Relaxed structures: Zr3V2C5

One point defect at a time was put into Zr3V2C5: C vacancy (next to 6 V); Zr vacancy (site 1 of 2). The perfect cell has 40 atoms. Its lattice was held, and the atoms relaxed.

Zr3V2C5 (R-3m), relaxed in r2SCAN:
{"group": "R-3m", "cell": {"a": 3.195, "c": 38.547}, "sites": [["C", "3b", 0, 0, 0.5], ["C", "6c", 0, 0, 0.1079], ["C", "6c", 0, 0, 0.2972], ["V", "6c", 0, 0, 0.1951], ["Zr", "3a", 0, 0, 0], ["Zr", "6c", 0, 0, 0.4056]]}

Zr3V2C5 (R-3m), relaxed in PBEsol:
{"group": "R-3m", "cell": {"a": 3.168, "c": 38.259}, "sites": [["C", "3b", 0, 0, 0.5], ["C", "6c", 0, 0, 0.1081], ["C", "6c", 0, 0, 0.2972], ["V", "6c", 0, 0, 0.1952], ["Zr", "3a", 0, 0, 0], ["Zr", "6c", 0, 0, 0.4056]]}

A neutral C vacancy (next to 6 V) in Zr3V2C5 (R-3m), 40-atom cell, relaxed in r2SCAN:
{"group": "R-3m", "cell": {"a": 6.389, "c": 38.547}, "sites": [["C", "6c", 0, 0, 0.1087], ["C", "6c", 0, 0, 0.2971], ["C", "9d", 0, 0.5, 0.5], ["C", "18h", 0.0003, 0.5001, 0.7028], ["C", "18h", 0.0024, 0.5012, 0.1088], ["V", "6c", 0, 0, 0.1961], ["V", "18h", 0.0262, 0.5131, 0.8038], ["Zr", "3a", 0, 0, 0], ["Zr", "6c", 0, 0, 0.4072], ["Zr", "9e", 0, 0.5, 0], ["Zr", "18h", 0.0024, 0.5012, 0.4045]]}

A neutral C vacancy (next to 6 V) in Zr3V2C5 (R-3m), 40-atom cell, relaxed in PBEsol:
{"group": "R-3m", "cell": {"a": 6.337, "c": 38.259}, "sites": [["C", "6c", 0, 0, 0.1086], ["C", "6c", 0, 0, 0.2971], ["C", "9d", 0, 0.5, 0.5], ["C", "18h", 0.0001, 0.5, 0.7028], ["C", "18h", 0.0029, 0.5015, 0.109], ["V", "6c", 0, 0, 0.1957], ["V", "18h", 0.0247, 0.5124, 0.8036], ["Zr", "3a", 0, 0, 0], ["Zr", "6c", 0, 0, 0.4071], ["Zr", "9e", 0, 0.5, 0], ["Zr", "18h", 0.0024, 0.5012, 0.4047]]}

A neutral Zr vacancy (site 1 of 2) in Zr3V2C5 (R-3m), 40-atom cell, relaxed in r2SCAN:
{"group": "R3m", "cell": {"a": 6.389, "c": 38.547}, "sites": [["C", "3a", 0, 0, 0.108], ["C", "3a", 0, 0, 0.2967], ["C", "3a", 0, 0, 0.5004], ["C", "3a", 0, 0, 0.7028], ["C", "3a", 0, 0, 0.8931], ["C", "9b", 0.0011, 0.5006, 0.4996], ["C", "9b", 0.0012, 0.5006, 0.89], ["C", "9b", 0.0057, 0.5028, 0.1081], ["C", "9b", 0.1667, 0.3335, 0.0365], ["C", "9b", 0.1718, 0.3436, 0.6319], ["V", "3a", 0, 0, 0.1942], ["V", "3a", 0, 0, 0.808], ["V", "9b", 0.0247, 0.5124, 0.1973], ["V", "9b", 0.1728, 0.3457, 0.1375], ["Zr", "3a", 0, 0, 0.0003], ["Zr", "3a", 0, 0, 0.4036], ["Zr", "9b", 0.0004, 0.5002, 0.4053], ["Zr", "9b", 0.0034, 0.5017, 0.5949], ["Zr", "9b", 0.1684, 0.3368, 0.3317]]}

A neutral Zr vacancy (site 1 of 2) in Zr3V2C5 (R-3m), 40-atom cell, relaxed in PBEsol:
{"group": "R3m", "cell": {"a": 6.337, "c": 38.259}, "sites": [["C", "3a", 0, 0, 0.1084], ["C", "3a", 0, 0, 0.2967], ["C", "3a", 0, 0, 0.5003], ["C", "3a", 0, 0, 0.7028], ["C", "3a", 0, 0, 0.8924], ["C", "9b", 0.0037, 0.5018, 0.1082], ["C", "9b", 0.1667, 0.3333, 0.0363], ["C", "9b", 0.1667, 0.3334, 0.8332], ["C", "9b", 0.167, 0.334, 0.2237], ["C", "9b", 0.1711, 0.3421, 0.6315], ["V", "3a", 0, 0, 0.1943], ["V", "3a", 0, 0, 0.8073], ["V", "9b", 0.0215, 0.5107, 0.197], ["V", "9b", 0.1719, 0.3438, 0.1378], ["Zr", "3a", 0, 0, 0.0003], ["Zr", "3a", 0, 0, 0.4041], ["Zr", "9b", 0.0005, 0.5003, 0.4054], ["Zr", "9b", 0.0026, 0.5013, 0.5946], ["Zr", "9b", 0.168, 0.336, 0.3319]]}
